Relaxed structures: MgAl2O4

In MgAl2O4, one Mg atom in 10 was replaced by Ag or Sb. All runs used one cell of 70 atoms, in which the atoms and the lattice relaxed.

Ag substituting for Mg in MgAl2O4 (Cmcm), 1 in 10, spin-polarized, relaxed in HSE06:
{"group": "Amm2", "cell": {"a": 9.406, "b": 13.905, "c": 9.187}, "sites": [["Ag", "2b", 0.5, 0, 0.7026], ["Al", "4c", 0.1761, 0, 0.233], ["Al", "4c", 0.324, 0, 0.9643], ["Al", "8f", 0.1758, 0.1999, 0.2348], ["Al", "8f", 0.176, 0.1007, 0.7357], ["Al", "8f", 0.3181, 0.0999, 0.4631], ["Al", "8f", 0.322, 0.2013, 0.968], ["Mg", "2a", 0, 0, 0.4915], ["Mg", "4d", 0, 0.1004, 0.9893], ["Mg", "4d", 0, 0.2002, 0.4891], ["Mg", "4e", 0.5, 0.1001, 0.2116], ["Mg", "4e", 0.5, 0.2002, 0.7142], ["O", "2a", 0, 0, 0.147], ["O", "2b", 0.5, 0, 0.0519], ["O", "4c", 0.1405, 0, 0.8694], ["O", "4c", 0.2435, 0, 0.5964], ["O", "4c", 0.3586, 0, 0.3301], ["O", "4d", 0, 0.1009, 0.6494], ["O", "4d", 0, 0.2001, 0.1481], ["O", "4e", 0.5, 0.105, 0.5418], ["O", "4e", 0.5, 0.2008, 0.0536], ["O", "8f", 0.1386, 0.2012, 0.8705], ["O", "8f", 0.1386, 0.0999, 0.3687], ["O", "8f", 0.2491, 0.1002, 0.1009], ["O", "8f", 0.2493, 0.1994, 0.6], ["O", "8f", 0.3558, 0.1038, 0.8345], ["O", "8f", 0.3585, 0.1997, 0.3303]]}

Ag substituting for Mg in MgAl2O4 (Cmcm), 1 in 10, spin-polarized, relaxed in PBEsol:
{"group": "Amm2", "cell": {"a": 9.43, "b": 13.959, "c": 9.222}, "sites": [["Ag", "2b", 0.5, 0, 0.703], ["Al", "4c", 0.1761, 0, 0.2327], ["Al", "4c", 0.3246, 0, 0.9639], ["Al", "8f", 0.1757, 0.1999, 0.2348], ["Al", "8f", 0.1759, 0.1006, 0.7356], ["Al", "8f", 0.318, 0.0998, 0.4632], ["Al", "8f", 0.3221, 0.2015, 0.9683], ["Mg", "2a", 0, 0, 0.4912], ["Mg", "4d", 0, 0.1003, 0.9891], ["Mg", "4d", 0, 0.2002, 0.489], ["Mg", "4e", 0.5, 0.1002, 0.212], ["Mg", "4e", 0.5, 0.1996, 0.7146], ["O", "2a", 0, 0, 0.1468], ["O", "2b", 0.5, 0, 0.0522], ["O", "4c", 0.1404, 0, 0.8698], ["O", "4c", 0.2431, 0, 0.5962], ["O", "4c", 0.3589, 0, 0.3297], ["O", "4d", 0, 0.1008, 0.6493], ["O", "4d", 0, 0.2001, 0.148], ["O", "4e", 0.5, 0.1055, 0.5413], ["O", "4e", 0.5, 0.201, 0.0538], ["O", "8f", 0.1382, 0.0999, 0.369], ["O", "8f", 0.1384, 0.2011, 0.871], ["O", "8f", 0.2492, 0.1993, 0.6001], ["O", "8f", 0.2493, 0.1003, 0.1009], ["O", "8f", 0.3559, 0.104, 0.8341], ["O", "8f", 0.3588, 0.1997, 0.33]]}

Ag substituting for Mg in MgAl2O4 (Cmcm), 1 in 10, spin-polarized, relaxed in r2SCAN:
{"group": "Amm2", "cell": {"a": 9.419, "b": 13.922, "c": 9.201}, "sites": [["Ag", "2b", 0.5, 0, 0.7032], ["Al", "4c", 0.176, 0, 0.2328], ["Al", "4c", 0.3242, 0, 0.9643], ["Al", "8f", 0.1757, 0.1999, 0.2347], ["Al", "8f", 0.1759, 0.1007, 0.7356], ["Al", "8f", 0.3181, 0.0999, 0.4631], ["Al", "8f", 0.3221, 0.2014, 0.9682], ["Mg", "2a", 0, 0, 0.491], ["Mg", "4d", 0, 0.1004, 0.9889], ["Mg", "4d", 0, 0.2002, 0.4888], ["Mg", "4e", 0.5, 0.1001, 0.2121], ["Mg", "4e", 0.5, 0.2, 0.7147], ["O", "2a", 0, 0, 0.1469], ["O", "2b", 0.5, 0, 0.052], ["O", "4c", 0.1405, 0, 0.8693], ["O", "4c", 0.2437, 0, 0.5964], ["O", "4c", 0.3587, 0, 0.3302], ["O", "4d", 0, 0.1008, 0.6492], ["O", "4d", 0, 0.2001, 0.1479], ["O", "4e", 0.5, 0.1056, 0.5411], ["O", "4e", 0.5, 0.2009, 0.0538], ["O", "8f", 0.1384, 0.2012, 0.8705], ["O", "8f", 0.1385, 0.0999, 0.3686], ["O", "8f", 0.2491, 0.1002, 0.101], ["O", "8f", 0.2492, 0.1994, 0.6], ["O", "8f", 0.3556, 0.104, 0.8348], ["O", "8f", 0.3586, 0.1997, 0.3304]]}

Ag substituting for Mg in MgAl2O4 (Cmcm), 1 in 10, spin-polarized, relaxed in r2SCAN+D3(BJ)-ATM:
{"group": "Amm2", "cell": {"a": 9.397, "b": 13.891, "c": 9.18}, "sites": [["Ag", "2b", 0.5, 0, 0.7033], ["Al", "4c", 0.176, 0, 0.2328], ["Al", "4c", 0.3242, 0, 0.9644], ["Al", "8f", 0.1757, 0.1999, 0.2347], ["Al", "8f", 0.1759, 0.1007, 0.7356], ["Al", "8f", 0.3181, 0.0999, 0.4632], ["Al", "8f", 0.3221, 0.2014, 0.9683], ["Mg", "2a", 0, 0, 0.4908], ["Mg", "4d", 0, 0.1003, 0.9887], ["Mg", "4d", 0, 0.2002, 0.4886], ["Mg", "4e", 0.5, 0.1001, 0.2123], ["Mg", "4e", 0.5, 0.2, 0.7149], ["O", "2a", 0, 0, 0.1468], ["O", "2b", 0.5, 0, 0.0521], ["O", "4c", 0.1403, 0, 0.8695], ["O", "4c", 0.2437, 0, 0.5964], ["O", "4c", 0.3588, 0, 0.33], ["O", "4d", 0, 0.1008, 0.6492], ["O", "4d", 0, 0.2, 0.1479], ["O", "4e", 0.5, 0.1057, 0.5411], ["O", "4e", 0.5, 0.2009, 0.0539], ["O", "8f", 0.1383, 0.2012, 0.8706], ["O", "8f", 0.1383, 0.0999, 0.3688], ["O", "8f", 0.2491, 0.1002, 0.1009], ["O", "8f", 0.2492, 0.1994, 0.6], ["O", "8f", 0.3558, 0.104, 0.8347], ["O", "8f", 0.3587, 0.1997, 0.3302]]}

Sb substituting for Mg in MgAl2O4 (Cmcm), 1 in 10, spin-polarized, relaxed in HSE06:
{"group": "Amm2", "cell": {"a": 9.449, "b": 14.002, "c": 9.233}, "sites": [["Al", "4c", 0.1747, 0, 0.2324], ["Al", "4c", 0.3231, 0, 0.964], ["Al", "8f", 0.1743, 0.1996, 0.2353], ["Al", "8f", 0.1753, 0.1019, 0.7372], ["Al", "8f", 0.3146, 0.1003, 0.46], ["Al", "8f", 0.3206, 0.2029, 0.9706], ["Mg", "2a", 0, 0, 0.4965], ["Mg", "4d", 0, 0.101, 0.99], ["Mg", "4d", 0, 0.2003, 0.4894], ["Mg", "4e", 0.5, 0.0992, 0.2104], ["Mg", "4e", 0.5, 0.2047, 0.719], ["O", "2a", 0, 0, 0.1454], ["O", "2b", 0.5, 0, 0.05], ["O", "4c", 0.1418, 0, 0.8683], ["O", "4c", 0.2329, 0, 0.5899], ["O", "4c", 0.3576, 0, 0.3298], ["O", "4d", 0, 0.1024, 0.6515], ["O", "4d", 0, 0.2001, 0.1475], ["O", "4e", 0.5, 0.1065, 0.5358], ["O", "4e", 0.5, 0.2013, 0.0555], ["O", "8f", 0.1369, 0.2027, 0.8711], ["O", "8f", 0.1374, 0.1001, 0.3669], ["O", "8f", 0.248, 0.1002, 0.1017], ["O", "8f", 0.249, 0.1988, 0.5999], ["O", "8f", 0.3523, 0.1085, 0.8395], ["O", "8f", 0.3571, 0.1991, 0.33], ["Sb", "2b", 0.5, 0, 0.6916]]}

Sb substituting for Mg in MgAl2O4 (Cmcm), 1 in 10, spin-polarized, relaxed in PBEsol:
{"group": "Amm2", "cell": {"a": 9.467, "b": 14.059, "c": 9.267}, "sites": [["Al", "4c", 0.1747, 0, 0.2326], ["Al", "4c", 0.323, 0, 0.9647], ["Al", "8f", 0.1744, 0.1997, 0.2353], ["Al", "8f", 0.1754, 0.1017, 0.737], ["Al", "8f", 0.3151, 0.1003, 0.4604], ["Al", "8f", 0.3208, 0.2029, 0.9705], ["Mg", "2a", 0, 0, 0.496], ["Mg", "4d", 0, 0.1009, 0.9898], ["Mg", "4d", 0, 0.2002, 0.4894], ["Mg", "4e", 0.5, 0.0992, 0.2107], ["Mg", "4e", 0.5, 0.2044, 0.7181], ["O", "2a", 0, 0, 0.1455], ["O", "2b", 0.5, 0, 0.0502], ["O", "4c", 0.1414, 0, 0.8689], ["O", "4c", 0.2327, 0, 0.5901], ["O", "4c", 0.358, 0, 0.3296], ["O", "4d", 0, 0.1023, 0.6514], ["O", "4d", 0, 0.2001, 0.1474], ["O", "4e", 0.5, 0.1076, 0.5355], ["O", "4e", 0.5, 0.201, 0.0552], ["O", "8f", 0.137, 0.2025, 0.8716], ["O", "8f", 0.1372, 0.1001, 0.3674], ["O", "8f", 0.2482, 0.1001, 0.1016], ["O", "8f", 0.2491, 0.1989, 0.5999], ["O", "8f", 0.3531, 0.1081, 0.8389], ["O", "8f", 0.3574, 0.1992, 0.3294], ["Sb", "2b", 0.5, 0, 0.6934]]}

Sb substituting for Mg in MgAl2O4 (Cmcm), 1 in 10, spin-polarized, relaxed in r2SCAN:
{"group": "Amm2", "cell": {"a": 9.464, "b": 14.018, "c": 9.246}, "sites": [["Al", "4c", 0.1745, 0, 0.2324], ["Al", "4c", 0.3231, 0, 0.9644], ["Al", "8f", 0.1742, 0.1996, 0.2352], ["Al", "8f", 0.1751, 0.1019, 0.7371], ["Al", "8f", 0.3146, 0.1004, 0.4601], ["Al", "8f", 0.3208, 0.2029, 0.9707], ["Mg", "2a", 0, 0, 0.4961], ["Mg", "4d", 0, 0.1009, 0.9897], ["Mg", "4d", 0, 0.2003, 0.489], ["Mg", "4e", 0.5, 0.0992, 0.2109], ["Mg", "4e", 0.5, 0.2046, 0.719], ["O", "2a", 0, 0, 0.1454], ["O", "2b", 0.5, 0, 0.0503], ["O", "4c", 0.1416, 0, 0.8684], ["O", "4c", 0.2323, 0, 0.5898], ["O", "4c", 0.3576, 0, 0.33], ["O", "4d", 0, 0.1024, 0.6513], ["O", "4d", 0, 0.2001, 0.1473], ["O", "4e", 0.5, 0.107, 0.5355], ["O", "4e", 0.5, 0.2012, 0.0556], ["O", "8f", 0.1369, 0.2027, 0.871], ["O", "8f", 0.1374, 0.1001, 0.3668], ["O", "8f", 0.248, 0.1002, 0.1018], ["O", "8f", 0.249, 0.1989, 0.5999], ["O", "8f", 0.3523, 0.1084, 0.8397], ["O", "8f", 0.3572, 0.1992, 0.33], ["Sb", "2b", 0.5, 0, 0.6919]]}

Sb substituting for Mg in MgAl2O4 (Cmcm), 1 in 10, spin-polarized, relaxed in r2SCAN+D3(BJ)-ATM:
{"group": "Amm2", "cell": {"a": 9.441, "b": 13.986, "c": 9.224}, "sites": [["Al", "4c", 0.1746, 0, 0.2323], ["Al", "4c", 0.3231, 0, 0.9646], ["Al", "8f", 0.1742, 0.1997, 0.2351], ["Al", "8f", 0.1751, 0.1018, 0.737], ["Al", "8f", 0.3147, 0.1004, 0.4603], ["Al", "8f", 0.3208, 0.2029, 0.9708], ["Mg", "2a", 0, 0, 0.4958], ["Mg", "4d", 0, 0.1009, 0.9894], ["Mg", "4d", 0, 0.2002, 0.4888], ["Mg", "4e", 0.5, 0.0992, 0.2112], ["Mg", "4e", 0.5, 0.2045, 0.7191], ["O", "2a", 0, 0, 0.1453], ["O", "2b", 0.5, 0, 0.0504], ["O", "4c", 0.1414, 0, 0.8685], ["O", "4c", 0.2322, 0, 0.5899], ["O", "4c", 0.3578, 0, 0.3299], ["O", "4d", 0, 0.1024, 0.6512], ["O", "4d", 0, 0.2001, 0.1472], ["O", "4e", 0.5, 0.1071, 0.5355], ["O", "4e", 0.5, 0.2012, 0.0556], ["O", "8f", 0.1368, 0.2027, 0.8712], ["O", "8f", 0.1372, 0.1001, 0.367], ["O", "8f", 0.2481, 0.1002, 0.1017], ["O", "8f", 0.249, 0.1988, 0.5999], ["O", "8f", 0.3525, 0.1084, 0.8395], ["O", "8f", 0.3573, 0.1992, 0.3299], ["Sb", "2b", 0.5, 0, 0.6922]]}
